Crystal record: CuBiF4 (Cmmm)

This crystal was modelled from AgBiF4 (Cmmm; itself made from FeF2 by substitution) by replacing Ag by Cu.

The geometry is from PBEsol (420 eV cutoff) under symmetry constraints. Values from the machine-learned potential SevenNet-l3i5 and r2SCAN follow a separate relaxation.

Computing times, on virtual CPUs of a shared Intel Xeon (Granite Rapids) server
Method | k-points | One run
PBEsol | 7×7×10 | 3.4 min on 1 CPU
r2SCAN | 7×7×10 | 2.1 min on 2 CPUs
SevenNet-l3i5 | n/a | under 1 s on 1 CPU
One run is the wall time to compute the 6-atom cell from scratch, at fixed geometry with those k-points, plus any analysis of its bands, orbitals and charges, which differs between methods.

A machine-learned potential finds that this structure, once disturbed, distorts and gains at least 81 meV per atom. The density of states is a broadened average over interpolated bands, and can be 20% or more from the value at the Fermi level itself. The orbitals' densities at the program's own Fermi level add up to more than the PBEsol density of states. Two such values in three are over 10% too low, and some by half. PBEsol often misses the gap of magnetic compounds like this one. The spins were started parallel, and another order may lie lower.

The crystal is orthorhombic (Cmmm). Its primitive cell in JSON:
{"lattice_angstrom": [[3.3318, -3.5746, 0.0], [3.3318, 3.5746, 0.0], [0.0, 0.0, 3.8332]], "species": ["F", "F", "F", "F", "Cu", "Bi"], "fractional": [[0.6892, 0.3108, 0.0], [0.2044, 0.2044, 0.5], [0.3108, 0.6892, 0.0], [0.7956, 0.7956, 0.5], [0.5, 0.5, 0.5], [0.0, 0.0, 0.0]]}

Property | PBEsol | SevenNet-l3i5 | r2SCAN
Formation energy (eV/atom) | −1.755 | −1.892 | −1.939
Spin moment per atom (μB) | 0.01 | n/a | 0.01
Volume per atom (Å³) | 15.22 | 15.96 | 15.26
Density of states at E_F (states/eV per atom) | 0.36 | n/a | 0.32
Highest phonon at Γ (cm⁻¹) | 405 | 376 | n/a

It has no band gap in PBEsol, and the states at the Fermi level are mainly Cu d. The hybrid HSEsol in a DFT program has no result, as its electronic state failed the program's own checks.

At 0 K, PBEsol finds it unstable, with imaginary vibration at the zone centre (down to 83i cm⁻¹).